Computed properties of LaAgNiZn (R3m)

This crystal was modelled from LaPdCuZn (R3m) by replacing Cu by Ni, then replacing Pd by Ag.

r2SCAN: meta-GGA DFT, gave the structure
HSE06: hybrid DFT, relaxed for itself
PBEsol: plane-wave DFT, relaxed for itself
PET-OMat-S: machine-learned potential, relaxed for itself

Computing times, on virtual CPUs of a shared AMD EPYC server
Method | k-points | One run
r2SCAN | 10×10×10 | 48 s on 1 CPU
PBEsol | 10×10×10 | 35 s on 1 CPU
r2SCAN (second run) | 10×10×10 | 35 s on 1 CPU
HSE06 | 8×8×8 | 52 s on 4 CPUs
HSE12s | 8×8×8 | 59 s on 4 CPUs
PET-OMat-S | n/a | under 1 s on 1 CPU
PBEsol+DMFT (w2dynamics) | 12×12×12 | not given
One run is the wall time to compute the 4-atom cell from scratch, at fixed geometry with those k-points, plus any analysis of its bands, orbitals and charges, which differs between methods. DMFT's k-points and times are for primitive cells, which can have fewer atoms, and one run covers its bands and all the iterations of its loop.

The properties listed below are for a state with no moment on Ni. The Fermi velocity is from interpolated bands, which at times puts it 10 to 20% too low. HSE06 tends to make a metal's bands too wide and its moments too large, so a GGA is often nearer to measurement. The density of states is a broadened average over interpolated bands, and can be 20% or more from the value at the Fermi level itself.

The crystal is trigonal (R3m). Its primitive cell in extended XYZ format, in Å:
4
Lattice="4.3306 -2.7126 2.175 1.6077 -5.3159 0 4.3306 -2.7126 -2.175" pbc="T T T"
Ni 2.04 -2.134 0
Zn 5.305 -5.549 0
Ag 8.107 -8.48 0
La 10.196 -10.664 0

Property | Method and value
Formation energy (eV/atom) | r2SCAN gives −0.246, HSE06 gives −0.256, PBEsol gives −0.242, PET-OMat-S gives −0.280
Volume per atom (Å³) | r2SCAN gives 20.29, HSE06 gives 20.58, PBEsol gives 19.61, PET-OMat-S gives 20.62
Bulk modulus (GPa) | HSE06 gives 72, PBEsol gives 82, PET-OMat-S gives 69
Density of states at E_F (states/eV per atom) | r2SCAN gives 0.62, HSE06 gives 0.50, PBEsol gives 0.65
Shear modulus (GPa) | HSE06 gives 23, PBEsol gives 27, PET-OMat-S gives 22
Debye temperature from elasticity (K) | HSE06 gives 216, PBEsol gives 231, PET-OMat-S gives 212
Highest phonon at Γ (cm⁻¹) | r2SCAN gives 194, HSE06 gives 179, PBEsol gives 202, PET-OMat-S gives 185
Mean Fermi velocity (10⁵ m/s) | r2SCAN gives 4.5, HSE06 gives 5.6, PBEsol gives 4.3

It has no band gap in r2SCAN. It has none in HSE06 or HSE12s either. Dynamical mean-field theory (PBEsol+DMFT in w2dynamics; U = 8.5 eV and J = 0.93 eV on Ni d; no 4f states) describes the paramagnet at 600 K. Such results depend on U and J. The paramagnet is a Fermi liquid. It has a mass enhancement of 1.1 and no large unscreened d moment.

At 0 K, r2SCAN finds no imaginary vibration at the zone centre.